Computed properties of Hf3Zr3Ru4Ir2 (Pmma)

Hf3Zr3Ru4Ir2 was derived from Hf3Ru2Ir (P4/mmm) by making a 2 + 2 superlattice of Hf and Zr (110) planes.

The geometry is from r2SCAN (our DFT code, 500 eV cutoff) under symmetry constraints. Values from the hybrid HSE06 (our DFT code), PBEsol (our DFT code) and the machine-learned potential SevenNet-0 follow a separate relaxation.

Computing times, on virtual CPUs of a shared AMD EPYC server
Method | k-points | One run
r2SCAN (our DFT code) | 7×4×4 | 3.8 min on 2 CPUs
r2SCAN (VASP) | 7×4×4 | not given
PBEsol (our DFT code) | 7×4×4 | 2.5 min on 2 CPUs
v2-sregTM (VASP) | 7×4×4 | not given
HSE06 (our DFT code) | 7×4×4 | 6.2 min on 16 CPUs
SevenNet-0 | n/a | under 1 s on 1 CPU
One run is the wall time to compute the 24-atom cell from scratch, at fixed geometry with those k-points, plus any analysis of its bands, orbitals and charges, which differs between methods.

HSE06 tends to make a metal's bands too wide and its moments too large, so a GGA is often nearer to measurement. The density of states is a broadened average over interpolated bands, and can be 20% or more from the value at the Fermi level itself.

The crystal is orthorhombic, Pmma (No. 51), with a = 4.615 Å, b = 9.615 Å, c = 9.349 Å. Its sites are Ru 4k (3/4, 0.167, 0.130), 4k (1/4, 0.167, 0.377); Zr 2e (1/4, 0, 0.125), 4k (1/4, 0.337, 0.122); Hf 2e (1/4, 0, 0.624), 4k (1/4, 0.330, 0.622); Ir 2f (3/4, 1/2, 0.149), 2f (1/4, 1/2, 0.381).

At 0 K, PBEsol finds no imaginary vibration at the zone centre.

Property | Method and value
Formation energy (eV/atom) | r2SCAN gives −0.834, HSE06 gives −0.956, PBEsol gives −0.737, SevenNet-0 gives −0.757
Volume per atom (Å³) | r2SCAN gives 17.28, HSE06 gives 17.23, PBEsol gives 16.88, SevenNet-0 gives 17.61
Bulk modulus (GPa) | PBEsol gives 207, SevenNet-0 gives 189
Density of states within 0.4 eV of E_F (states/eV per atom) | r2SCAN gives 0.48, HSE06 gives 0.27, PBEsol gives 0.57
Shear modulus (GPa) | PBEsol gives 74, SevenNet-0 gives 19
Debye temperature from elasticity (K) | PBEsol gives 310, SevenNet-0 gives 160

It has no band gap in r2SCAN. It has none in HSE06 either.